Relaxed structures: HfPtSi2

Films of HfPtSi2 were cut with (010) or (100) faces. Each has the bulk's composition, and bare surfaces. Indices refer to the conventional cell of the ordered crystal (Pmn21). The in-plane lattice was held at the bulk's, and all atoms relaxed.

The (010) surface of HfPtSi2 (Pmn21), 11.5 Å film, relaxed in PBE (VASP):
16
Lattice="5.2927 0 0 0 4.1063 0 0 0 23.4991" pbc="T T F"
Si 5.035 2.053 6.662
Hf 2.405 2.053 7.14
Si 0.784 0 7.799
Pt 3.762 0 8.276
Pt 0.317 2.053 9.466
Si 3.095 2.053 9.749
Si 1.543 0 10.321
Hf 4.229 0 11.337
Hf 1.582 2.053 12.162
Si 4.19 2.053 13.179
Si 0.449 0 13.75
Pt 2.964 0 14.033
Pt 1.116 2.053 15.223
Si 3.431 2.053 15.7
Hf 5.051 0 16.359
Si 2.389 0 16.837

The (100) surface of HfPtSi2 (Pmn21), 8.2 Å film, relaxed in PBE (VASP):
16
Lattice="5.7694 0 0 0 5.2927 0 0 0 19.1579" pbc="T T F"
Si 3.68 3.302 6.414
Si 1.429 4.568 6.364
Pt 3.479 0.74 6.558
Hf 0.543 1.948 6.77
Si 4.379 1.966 8.539
Hf 5.237 4.565 8.534
Si 2 0.653 8.551
Pt 2.25 3.428 8.612
Pt 3.519 0.782 10.546
Hf 0.532 1.919 10.624
Si 3.77 3.299 10.607
Si 1.39 4.612 10.619
Hf 5.227 4.595 12.388
Pt 2.29 3.386 12.6
Si 2.089 0.656 12.744
Si 4.34 1.922 12.794
